Relaxed structures: Y2InCu

One point defect at a time was put into Y2InCu: Cu-on-In antisite; Cu vacancy. The perfect cell has 32 atoms. Its lattice was held, and the atoms relaxed.

A neutral Cu-on-In antisite in Y2InCu (P4/mmm), 32-atom cell, relaxed in r2SCAN:
{"group": "I4/mmm", "cell": {"a": 10.235, "c": 14.743}, "sites": [["Cu", "2b", 0, 0, 0.5], ["Cu", "8f", 0.25, 0.25, 0.25], ["Cu", "8h", 0.2489, 0.2489, 0], ["In", "2a", 0, 0, 0], ["In", "4c", 0, 0.5, 0], ["In", "4d", 0, 0.5, 0.25], ["In", "4e", 0, 0, 0.2498], ["Y", "16n", 0, 0.2423, 0.3806], ["Y", "16n", 0, 0.2515, 0.1266]]}

A neutral Cu-on-In antisite in Y2InCu (P4/mmm), 32-atom cell, relaxed in PBEsol:
{"group": "I4/mmm", "cell": {"a": 10.107, "c": 14.581}, "sites": [["Cu", "2b", 0, 0, 0.5], ["Cu", "8f", 0.25, 0.25, 0.25], ["Cu", "8h", 0.2465, 0.2465, 0], ["In", "2a", 0, 0, 0], ["In", "4c", 0, 0.5, 0], ["In", "4d", 0, 0.5, 0.25], ["In", "4e", 0, 0, 0.2495], ["Y", "16n", 0, 0.2425, 0.3805], ["Y", "16n", 0, 0.2515, 0.1265]]}

A neutral Cu vacancy in Y2InCu (P4/mmm), 32-atom cell, relaxed in r2SCAN:
{"group": "I4/mmm", "cell": {"a": 10.235, "c": 14.743}, "sites": [["Cu", "2a", 0, 0, 0], ["Cu", "4c", 0, 0.5, 0], ["Cu", "4d", 0, 0.5, 0.25], ["Cu", "4e", 0, 0, 0.2458], ["In", "8f", 0.25, 0.25, 0.25], ["In", "8h", 0.2475, 0.2475, 0.5], ["Y", "16n", 0, 0.2481, 0.1243], ["Y", "16n", 0, 0.2547, 0.3736]]}

A neutral Cu vacancy in Y2InCu (P4/mmm), 32-atom cell, relaxed in PBEsol:
{"group": "I4/mmm", "cell": {"a": 10.107, "c": 14.581}, "sites": [["Cu", "2a", 0, 0, 0], ["Cu", "4c", 0, 0.5, 0], ["Cu", "4d", 0, 0.5, 0.25], ["Cu", "4e", 0, 0, 0.2454], ["In", "8f", 0.25, 0.25, 0.25], ["In", "8h", 0.2485, 0.2485, 0.5], ["Y", "16n", 0, 0.2492, 0.1246], ["Y", "16n", 0, 0.253, 0.3742]]}
